Computed properties of Ca2ZnO3 (Cc)

Ca2ZnO3 was built from Mg2ZnO3 (Cc) by replacing Mg by Ca.

Our DFT code relaxed the cell in r2SCAN, with our DFT code's soft PAW datasets, plane waves to 500 eV, Gaussian smearing of 0.02 eV. That geometry also served for G0W0@HSE06 (VASP). A copy was also relaxed with PBEsol (our DFT code).

Computing times, on virtual CPUs of a shared AMD EPYC server
Method | k-points | One run
r2SCAN (our DFT code) | 6×6×5 | 2.3 min on 1 CPU
PBEsol (our DFT code) | 6×6×5 | 1.8 min on 1 CPU
r2SCAN+D4 (our DFT code) | 6×6×5 | 51 s on 1 CPU
LMBJ (VASP) | 6×6×5 | not given
B1WC (VASP) | 3×3×3 | not given
HSE06 (our DFT code) | 3×3×3 | 56 s on 1 CPU
G0W0@HSE06 (VASP) | 3×3×2 | not given
evGW0@r2SCAN (VASP) | 3×3×2 | not given
G0W0+BSE (VASP) | 5×5×4 | not given
One run is the wall time to compute the 12-atom cell from scratch, at fixed geometry with those k-points, plus any analysis of its bands, orbitals and charges, which differs between methods. The time of a method with +BSE in its name includes its semilocal bands and screening, but not the run whose gap it borrows.

The G0W0@HSE06 gap is rough, as its basis and k-mesh aren't fully converged.

The crystal is monoclinic (Cc). Its primitive cell in fractional coordinates:
a, b, c = 6.09, 6.09, 6.044 Å; α, β, γ = 98.99°, 98.99°, 120.2°
O 0.5462 0.6703 0.8415
O 0.6703 0.5462 0.3415
O 0.3768 0.8542 0.3881
O 0.8542 0.3768 0.8881
O 0.239 0.0573 0.892
O 0.0573 0.239 0.392
Ca 0.9183 0.0783 0.0041
Ca 0.0783 0.9183 0.5041
Ca 0.7318 0.2623 0.5006
Ca 0.2623 0.7318 0.0006
Zn 0.5765 0.4107 0.9925
Zn 0.4107 0.5765 0.4925

Property | r2SCAN | G0W0@HSE06 | PBEsol
Band gap (eV) | 3.01 | 4.82 | 2.55
Formation energy (eV/atom) | −2.504 | n/a | −2.354
Volume per atom (Å³) | 15.33 | n/a | 15.13
Mean static permittivity | 7.7 | n/a | 8.1
Bulk modulus (GPa) | n/a | n/a | 95

In r2SCAN the gap is indirect; the valence edge is mainly O p; the conduction edge is mainly Ca s and O s. The self-consistent evGW0@r2SCAN in the program VASP gives a band gap of 4.58 eV. The force field rigid-ion Morse has no result, as it relaxes the crystal to another structure. Excitons were added by the Bethe-Salpeter equation (G0W0+BSE, in VASP), on r2SCAN bands moved rigidly to the gap of G0W0@HSE06. The equation's k-mesh and limited bands can put its refractive index 5% off, or 10% near the absorption edge. Too narrow a borrowed gap puts the excitons too low by as much, and an index too high. In G0W0+BSE, the mean refractive index at 589 nm is 1.86.

At 0 K, r2SCAN finds no imaginary vibration at the zone centre.